Crystal record: Ti3Ru (Pm-3n)

This crystal was derived from Ta3Ru (Pm-3n) by replacing Ta by Ti.

r2SCAN: meta-GGA DFT (VASP), gave the structure
HSE06: hybrid DFT (VASP), at the r2SCAN geometry
PBEsol: plane-wave DFT (VASP), relaxed for itself
PET-OMAD-S: machine-learned potential, relaxed for itself

Computing times, on virtual CPUs of a shared Intel Xeon server
Method | k-points | One run
r2SCAN (VASP) | 8×8×8 | 3.7 min on 1 CPU
PBEsol (VASP) | 8×8×8 | 1.7 min on 1 CPU
TPSS (VASP) | 8×8×8 | 4.2 min on 1 CPU
rMS-RPBEl (VASP) | 8×8×8 | 4 min on 1 CPU
HSE06 (VASP) | 6×6×6 | 20 min on 12 CPUs
PET-OMAD-S | n/a | under 1 s on 1 CPU
One run is the wall time to compute the 8-atom cell from scratch, at fixed geometry with those k-points, plus any analysis of its bands, orbitals and charges, which differs between methods. HSE06 (VASP) takes its exact exchange from every second k-point along each axis.

A machine-learned potential finds that this structure, once disturbed, distorts and gains at least 13 meV per atom. HSE06 tends to make a metal's bands too wide and its moments too large, so a GGA is often nearer to measurement. The density of states is a broadened average over interpolated bands, and can be 20% or more from the value at the Fermi level itself.

{"space_group": "Pm-3n (No. 223)", "abc_angstrom": [5.004, 5.004, 5.004], "angles": [90, 90, 90], "sites": [["Ru", "2a", 0, 0, 0], ["Ti", "6c", 0, 0.5, 0.25]]}

At 0 K, PBEsol finds it unstable against strain.

Property | r2SCAN | HSE06 | PBEsol | PET-OMAD-S
Formation energy (eV/atom) | −0.282 | n/a | −0.276 | −0.301
Volume per atom (Å³) | 15.66 | n/a | 15.18 | 15.19
Density of states at E_F (states/eV per atom) | 1.34 | 0.79 | 1.42 | n/a
Highest phonon at Γ (cm⁻¹) | n/a | n/a | 332 | 300

It has no band gap in r2SCAN, and the states at the Fermi level are mainly Ti d. It has none in HSE06 either. The hybrid HSE12s in the program VASP has no result, as it failed a test of convergence.